Tetragonal Au4SbPBi2 from first principles

This crystal was built from In2SbBi (I-42d) by replacing 50% of the Sb by P in an ordered pattern, then replacing In by Au.

Method
Our DFT code relaxed the cell in r2SCAN, with our DFT code's soft PAW datasets, plane waves to 500 eV, Gaussian smearing of 0.1 eV. A copy was also relaxed with the hybrid HSE06 (our DFT code) and PBEsol (our DFT code).

Computing times, on virtual CPUs of a shared AMD EPYC server
Method | k-points | One run
r2SCAN (our DFT code) | 8×8×8 | 2.9 min on 1 CPU
PBEsol (our DFT code) | 8×8×8 | 2.6 min on 1 CPU
r2SCAN+SOC (our DFT code) | 8×8×8 | 2.6 min on 4 CPUs
MVS (VASP) | 8×8×8 | not given
HSE06 (our DFT code) | 8×8×8 | 71 s on 16 CPUs
One run is the wall time to compute the 8-atom cell from scratch, at fixed geometry with those k-points, plus any analysis of its bands, orbitals and charges, which differs between methods.

The cell's proportions changed by 62% as it relaxed. A machine-learned potential finds that this structure, once disturbed, distorts and gains at least 24 meV per atom. The formation energy's elemental references include orthorhombic P. HSE06 tends to make a metal's bands too wide and its moments too large, so a GGA is often nearer to measurement. The density of states is a broadened average over interpolated bands, and can be 20% or more from the value at the Fermi level itself.

Structure
The crystal is tetragonal (I-4). Its primitive cell in extended XYZ format, in Å:
8
Lattice="2.5331 -2.5331 7.9456 -2.5331 2.5331 7.9456 -2.5331 -2.5331 -7.9456" pbc="T T T"
Au -1.357 -0.85 5.822
Au -3.383 -1.176 2.124
Au -1.176 -1.684 -2.124
Au 0.85 -1.357 10.07
P -2.533 0 3.973
Sb 0 0 7.946
Bi 0 -2.533 3.973
Bi 0 0 0

Properties
Formation energy (eV/atom): r2SCAN gives 0.111, HSE06 gives 0.130, PBEsol gives 0.107
Volume per atom (Å³): r2SCAN gives 25.49, HSE06 gives 25.16, PBEsol gives 24.69
Density of states at E_F (states/eV per atom): r2SCAN gives 0.47, HSE06 gives 0.37, PBEsol gives 0.46
Highest phonon at Γ (cm⁻¹): r2SCAN gives 414, PBEsol gives 420

It has no band gap in r2SCAN. It has none in HSE06 either.

Stability
At 0 K, r2SCAN finds a vibration that is very soft or unstable, though PBEsol finds no imaginary vibration at the zone centre. In r2SCAN it is unstable against its elements.